Relaxed structures: PtTe2

Films of PtTe2 with (10-10) faces were cut to different thicknesses. Each has the bulk's composition, and bare surfaces. The in-plane lattice was held at the bulk's, and all atoms relaxed.

The (10-10) surface of PtTe2 (P-3m1), 7.0 Å film, relaxed in PBE (GPAW):
6
Lattice="4.0816 0 0 0 5.3345 0 0 0 18.8461" pbc="T T F"
Te 0 1.401 6.717
Pt 2.041 0.017 7.734
Te 0 3.846 8.547
Te 2.041 1.489 10.299
Pt 0 5.317 11.112
Te 2.041 3.933 12.129

The (10-10) surface of PtTe2 (P-3m1), 10.5 Å film, relaxed in PBE (GPAW):
9
Lattice="4.0816 0 0 0 5.3345 0 0 0 22.3538" pbc="T T F"
Te 0 1.517 6.616
Pt 2.041 0.14 7.655
Te 0 3.943 8.448
Te 2.041 1.42 10.2
Pt 0 0 11.177
Te 2.041 3.914 12.154
Te 0 1.392 13.905
Pt 2.041 5.194 14.698
Te 0 3.818 15.738

The (10-10) surface of PtTe2 (P-3m1), 14.0 Å film, relaxed in PBE (GPAW):
12
Lattice="4.0816 0 0 0 5.3345 0 0 0 25.8615" pbc="T T F"
Te 0 1.647 6.579
Pt 2.041 0.324 7.656
Te 0 4.177 8.576
Te 2.041 1.544 10.098
Pt 0 0.139 11.14
Te 2.041 4.028 12.159
Te 0 1.306 13.703
Pt 2.041 5.196 14.722
Te 0 3.79 15.763
Te 2.041 1.158 17.286
Pt 0 5.011 18.205
Te 2.041 3.688 19.282
